Crystal record: In3GaAlSb5 (Cm)

This crystal was built from In3GaAlSb5 (Cm; itself made from InSb by substitution) by rearranging the Ga and In atoms into a pattern of space group Cm.

PBE: plane-wave DFT (VASP), gave the structure
PET-MAD-S 1.6+D3(BJ): machine-learned potential, relaxed for itself

Computing times, on virtual CPUs of a shared server
Method | k-points | One run
PBE (VASP) | 6×4×3 | not given
SCAN (GPAW) | 6×4×3 | 24 min on 8 CPUs
PET-MAD-S 1.6+D3(BJ) | n/a | under 1 s on 1 CPU
One run is the wall time to compute the 10-atom cell from scratch, at fixed geometry with those k-points, plus any analysis of its bands, orbitals and charges, which differs between methods.

data_In3GaAlSb5
_symmetry_space_group_name_H-M 'Cm'
_symmetry_Int_Tables_number 8
_cell_length_a 15.174
_cell_length_b 4.571
_cell_length_c 11.206
_cell_angle_alpha 90
_cell_angle_beta 119.5
_cell_angle_gamma 90
loop_
_atom_site_label
_atom_site_fract_x
_atom_site_fract_y
_atom_site_fract_z
Al1 0.3979 0 0.593
In1 0.2 0 0.8056
In2 0.0007 0 0.9952
Ga1 0.8025 0 0.2077
In3 0.6001 0 0.3998
Sb1 0.806 0 0.4518
Sb2 0.5924 0 0.65
Sb3 0.3981 0 0.834
Sb4 0.2102 0 0.0681
Sb5 0.9921 0 0.2447

Al has 4 Sb at 2.70 to 2.74 Å; In has 4 Sb at 2.85 to 2.88 Å; Ga has 4 Sb at 2.70 to 2.73 Å.

Formation energy (eV/atom): PBE gives −0.130, PET-MAD-S 1.6+D3(BJ) gives −0.202
Volume per atom (Å³): PBE gives 33.82, PET-MAD-S 1.6+D3(BJ) gives 32.00
Bulk modulus (GPa): PBE gives 40, PET-MAD-S 1.6+D3(BJ) gives 46
Highest TO phonon at Γ (cm⁻¹): PBE gives 292, PET-MAD-S 1.6+D3(BJ) gives 314

It has no band gap in PBE. Local-orbital PBE+D3(BJ) in the program CP2K has no result, as its relaxation didn't settle in 14 steps.

At 0 K, PBE finds no imaginary vibration at the zone centre.